Relaxed structures: Sc4CSn2

Films of Sc4CSn2 with (001) faces were cut to different thicknesses. Each has the bulk's composition, and bare surfaces. Indices refer to the conventional cell of the ordered crystal (I4/mmm). The in-plane lattice was held at the bulk's, and all atoms relaxed.

Sc4CSn2 (I4/mmm), relaxed in r2SCAN+D3(BJ)-ATM:
{"group": "I4/mmm", "cell": {"a": 4.433, "c": 14.889}, "sites": [["C", "2a", 0, 0, 0], ["Sc", "4c", 0, 0.5, 0], ["Sc", "4e", 0, 0, 0.1551], ["Sn", "4e", 0, 0, 0.3569]]}

The (001) surface of Sc4CSn2 (I4/mmm), 7.4 Å film, relaxed in r2SCAN:
7
Lattice="4.4506 0 0 0 4.4506 0 0 0 17.5866" pbc="T T F"
Sc 2.225 2.225 6.545
Sn 0 0 6.597
Sc 2.225 0 8.793
Sc 0 2.225 8.793
C 2.225 2.225 8.793
Sn 0 0 10.989
Sc 2.225 2.225 11.041

The (001) surface of Sc4CSn2 (I4/mmm), 7.4 Å film, relaxed in PBEsol:
7
Lattice="4.4085 0 0 0 4.4085 0 0 0 17.5866" pbc="T T F"
Sn 0 0 6.629
Sc 2.204 2.204 6.56
Sc 2.204 0 8.793
Sc 0 2.204 8.793
C 2.204 2.204 8.793
Sn 0 0 10.958
Sc 2.204 2.204 11.027

The (001) surface of Sc4CSn2 (I4/mmm), 7.4 Å film, relaxed in r2SCAN+D3(BJ)-ATM:
7
Lattice="4.4331 0 0 0 4.4331 0 0 0 17.5866" pbc="T T F"
Sc 2.217 2.217 6.545
Sn 0 0 6.6
Sc 2.217 0 8.793
Sc 0 2.217 8.793
C 2.217 2.217 8.793
Sn 0 0 10.986
Sc 2.217 2.217 11.042

The (001) surface of Sc4CSn2 (I4/mmm), 14.8 Å film, relaxed in r2SCAN:
14
Lattice="4.4506 0 0 0 4.4506 0 0 0 24.9855" pbc="T T F"
Sc 2.225 2.225 6.511
Sn 0 0 6.559
Sc 2.225 0 8.745
Sc 0 2.225 8.745
C 2.225 2.225 8.746
Sn 0 0 10.89
Sc 2.225 2.225 11.072
Sc 0 0 13.914
Sn 2.225 2.225 14.095
C 0 0 16.24
Sc 2.225 0 16.241
Sc 0 2.225 16.241
Sn 2.225 2.225 18.427
Sc 0 0 18.474

The (001) surface of Sc4CSn2 (I4/mmm), 14.8 Å film, relaxed in PBEsol:
14
Lattice="4.4085 0 0 0 4.4085 0 0 0 24.9855" pbc="T T F"
Sn 0 0 6.631
Sc 2.204 2.204 6.565
Sc 2.204 0 8.781
Sc 0 2.204 8.781
C 2.204 2.204 8.787
Sn 0 0 10.904
Sc 2.204 2.204 11.088
Sc 0 0 13.897
Sn 2.204 2.204 14.081
C 0 0 16.198
Sc 2.204 0 16.205
Sc 0 2.204 16.205
Sc 0 0 18.421
Sn 2.204 2.204 18.354

The (001) surface of Sc4CSn2 (I4/mmm), 14.8 Å film, relaxed in r2SCAN+D3(BJ)-ATM:
14
Lattice="4.4331 0 0 0 4.4331 0 0 0 24.9855" pbc="T T F"
Sc 2.217 2.217 6.525
Sn 0 0 6.576
Sc 2.217 0 8.76
Sc 0 2.217 8.76
C 2.217 2.217 8.76
Sn 0 0 10.898
Sc 2.217 2.217 11.083
Sc 0 0 13.903
Sn 2.217 2.217 14.087
C 0 0 16.225
Sc 2.217 0 16.226
Sc 0 2.217 16.226
Sn 2.217 2.217 18.41
Sc 0 0 18.461

The (001) surface of Sc4CSn2 (I4/mmm), 22.2 Å film, relaxed in r2SCAN:
21
Lattice="4.4506 0 0 0 4.4506 0 0 0 32.3843" pbc="T T F"
Sn 0 0 6.526
Sc 2.225 2.225 6.475
Sc 2.225 0 8.707
Sc 0 2.225 8.707
C 2.225 2.225 8.708
Sn 0 0 10.855
Sc 2.225 2.225 11.034
Sc 0 0 13.879
Sn 2.225 2.225 14.056
C 0 0 16.192
Sc 2.225 0 16.192
Sc 0 2.225 16.192
Sn 2.225 2.225 18.328
Sc 0 0 18.505
Sc 2.225 2.225 21.351
Sn 0 0 21.53
Sc 2.225 0 23.677
Sc 0 2.225 23.677
C 2.225 2.225 23.676
Sn 0 0 25.859
Sc 2.225 2.225 25.91

The (001) surface of Sc4CSn2 (I4/mmm), 22.2 Å film, relaxed in PBEsol:
21
Lattice="4.4085 0 0 0 4.4085 0 0 0 32.3843" pbc="T T F"
Sn 0 0 6.633
Sc 2.204 2.204 6.565
Sc 2.204 0 8.781
Sc 0 2.204 8.781
C 2.204 2.204 8.787
Sn 0 0 10.905
Sc 2.204 2.204 11.088
Sc 0 0 13.9
Sn 2.204 2.204 14.08
C 0 0 16.192
Sc 2.204 0 16.192
Sc 0 2.204 16.192
Sn 2.204 2.204 18.304
Sc 0 0 18.485
Sc 2.204 2.204 21.296
Sn 0 0 21.479
Sc 2.204 0 23.603
Sc 0 2.204 23.603
C 2.204 2.204 23.598
Sn 0 0 25.752
Sc 2.204 2.204 25.82

The (001) surface of Sc4CSn2 (I4/mmm), 22.2 Å film, relaxed in r2SCAN+D3(BJ)-ATM:
21
Lattice="4.4331 0 0 0 4.4331 0 0 0 32.3843" pbc="T T F"
Sc 2.217 2.217 6.503
Sn 0 0 6.558
Sc 2.217 0 8.737
Sc 0 2.217 8.737
C 2.217 2.217 8.738
Sn 0 0 10.878
Sc 2.217 2.217 11.06
Sc 0 0 13.882
Sn 2.217 2.217 14.063
C 0 0 16.192
Sc 2.217 0 16.192
Sc 0 2.217 16.192
Sn 2.217 2.217 18.322
Sc 0 0 18.502
Sc 2.217 2.217 21.325
Sn 0 0 21.507
Sc 2.217 0 23.647
Sc 0 2.217 23.647
C 2.217 2.217 23.646
Sn 0 0 25.826
Sc 2.217 2.217 25.881
